Computed properties of Cu2Ag (Fd-3m)

This crystal was modelled from Cu2In (Fd-3m) by replacing In by Ag.

Structure relaxed by r2SCAN in our DFT code. Relaxed separately: PBEsol (our DFT code).

Computing times, on virtual CPUs of a shared AMD EPYC server
Method | k-points | One run
r2SCAN (our DFT code) | 9×9×9 | 28 s on 1 CPU
PBEsol (our DFT code) | 9×9×9 | 15 s on 1 CPU
SCAN (GPAW) | 9×9×9 | not given
rMS-RPBEl (VASP) | 9×9×9 | not given
One run is the wall time to compute the 6-atom cell from scratch, at fixed geometry with those k-points, plus any analysis of its bands, orbitals and charges, which differs between methods.

The plasma energy is the unscreened one, from the bands' slopes on the Fermi surface, which was sampled on a fine grid of its own, and not on the k-mesh. It is not the plasmon's energy, which is shifted by transitions between bands. Among metals that have been measured, Drude fits to optical data mostly come within 10% of such values for simple and noble metals. They are up to about 40% lower for transition metals and their compounds, and lower still for strongly correlated ones. The resistivity is only the part that phonons cause in a perfect, ordered crystal, by the Boltzmann equation with harmonic phonons and no thermal expansion. ABINIT's is scaled to our DFT code's PBEsol plasma energy. In tests, half of 74 compounds measured 1.1 to 2 times r2SCAN's value, or 1.2 to 2.1 times PBEsol's, in part from their defects. A quarter measured more, carbides often several times as much, and a few about a third less than was computed.

The crystal is cubic (Fd-3m). Its primitive cell in extended XYZ format, in Å:
6
Lattice="0 3.4379 3.4379 3.4379 0 3.4379 3.4379 3.4379 0" pbc="T T T"
Cu 4.297 4.297 4.297
Cu 4.297 2.578 2.578
Cu 2.578 2.578 4.297
Cu 2.578 4.297 2.578
Ag 0 0 0
Ag 1.719 1.719 1.719

Method | Formation energy (eV/atom) | Volume per atom (Å³) | Resistivity from phonons at 300 K (mean over directions), in μΩ cm | Drude plasma energy (mean over directions), in eV
r2SCAN | 0.071 | 13.54 | 4.24 | 6.98
PBEsol | 0.067 | 13.26 | 4.22 | 6.84

It has no band gap in r2SCAN.

At 0 K, r2SCAN finds no imaginary vibration in a supercell of 48 atoms. In r2SCAN it is unstable against its elements.